Trigonal Cs3SbAsCl9 from first principles

Cs3SbAsCl9 was built from Cs3Sb2I9 (P-3m1) by replacing 50% of the Sb by As in an ordered pattern, then replacing I by Cl.

Method
Quantum ESPRESSO relaxed the cell in PBE, with GBRV 1.5 ultrasoft PBE pseudopotentials, cutoffs of 40 Ry for the orbitals and 320 Ry for the density, and Gaussian smearing of 0.02 eV. That geometry also served for the hybrid HSE06@PBE (GPAW). A copy was also relaxed with the machine-learned potential PET-OMat-S.

Computing times, on virtual CPUs of a shared server
Method | k-points | One run
PBE (Quantum ESPRESSO) | 4×4×3 | 3.1 min on 4 CPUs
TPSS (VASP) | 4×4×3 | not given
HSE06@PBE (GPAW) | 2×2×2 | not given
PET-OMat-S | n/a | under 1 s on 1 CPU
One run is the wall time to compute the 14-atom cell from scratch, at fixed geometry with those k-points, plus any analysis of its bands, orbitals and charges, which differs between methods.

Structure
Trigonal, P3m1 (No. 156), with a = 7.714 Å, c = 9.340 Å
As 1c (2/3, 1/3, 0.186)
Sb 1b (1/3, 2/3, 0.824)
Cl 3d (0.5030, 0.0061, 0.004), 3d (0.1765, 0.3530, 0.670), 3d (0.3709, 0.1854, 0.322)
Cs 1a (0, 0, 0.994), 1c (2/3, 1/3, 0.677), 1b (1/3, 2/3, 0.329)

Stability
At 0 K, PET-OMat-S finds no imaginary vibration in a supercell of 56 atoms.

Properties
Property | Method and value
Band gap (eV) | PBE gives 2.51, HSE06@PBE gives 3.26
Formation energy (eV/atom) | PBE gives −1.424, PET-OMat-S gives −1.566
Volume per atom (Å³) | PBE gives 34.38, PET-OMat-S gives 34.45
Bulk modulus (GPa) | PET-OMat-S gives 10

In PBE the gap is nearly direct; the valence edge is mainly Cl p; the conduction edge is mainly As p, Sb p and Cl p. Local-orbital PBE+D3(BJ) in the program SIESTA disagrees on the volume per atom, giving 31.39 Å³. PBE+D3(BJ) in the program VASP disagrees on the volume per atom, giving 31.73 Å³.